MgBe5S2Te4 (P3m1)

This crystal was derived from CdHg5S2Te4 (P3m1; itself made from HgTe by substitution) by replacing Cd by Mg, then replacing Hg by Be.

The geometry is from r2SCAN (our DFT code, 500 eV cutoff) under symmetry constraints. Values from the hybrid HSE06 (our DFT code), PBEsol (our DFT code) and the machine-learned potential MACE-MPA-0 follow a separate relaxation.

Computing times, on virtual CPUs of a shared Intel Xeon server
Method | k-points | One run
r2SCAN (our DFT code) | 8×8×2 | 2.4 min on 1 CPU
PBEsol (our DFT code) | 8×8×2 | 2 min on 1 CPU
HSE06 (our DFT code) | 4×4×1 | 3.3 min on 1 CPU
HSE06 (VASP) | 4×4×1 | not given
MACE-MPA-0 | n/a | under 1 s on 1 CPU
One run is the wall time to compute the 12-atom cell from scratch, at fixed geometry with those k-points, plus any analysis of its bands, orbitals and charges, which differs between methods. Semilocal runs correct the energies, forces and stresses of HSE06 (our DFT code) and HSE06 (VASP) for a coarse k-mesh, and a single run's time leaves them out.

Spin-orbit coupling is left out of the properties listed below, though the crystal holds Te. The formation energy's elemental references include the S8 molecule. The HSE06 k-mesh is coarse, which can put its gap about 0.1 eV off.

The crystal is trigonal (P3m1). Its primitive cell in fractional coordinates:
a, b, c = 3.907, 3.907, 19.426 Å; α, β, γ = 90°, 90°, 120°
S 0 0 0.6445
S 0.3333 0.6667 0.7831
Mg 0.6667 0.3333 0.3477
Te 0 0 0.108
Te 0.3333 0.6667 0.2762
Te 0.6667 0.3333 0.4907
Te 0.6667 0.3333 0.9387
Be 0 0 0.9828
Be 0.3333 0.6667 0.1517
Be 0 0 0.5372
Be 0.3333 0.6667 0.676
Be 0.6667 0.3333 0.8134

Mg has 4 Te at 2.65 to 2.78 Å.

Property | r2SCAN | HSE06 | PBEsol | MACE-MPA-0
Band gap (eV) | 1.18 | 1.44 | 0.51 | n/a
Formation energy (eV/atom) | −0.649 | −0.649 | −0.523 | −0.519
Volume per atom (Å³) | 21.40 | 21.14 | 20.86 | 21.68
Bulk modulus (GPa) | n/a | n/a | 61 | 56
Harmonic-mean electron mass (m_e) | 0.404 | 0.382 | 0.396 | n/a
Harmonic-mean hole mass (m_e) | 0.45 | 0.42 | 0.42 | n/a
Shear modulus (GPa) | n/a | n/a | 30 | 21

In r2SCAN the gap is indirect; the valence edge is mainly Te p.

At 0 K, r2SCAN finds no imaginary vibration at the zone centre.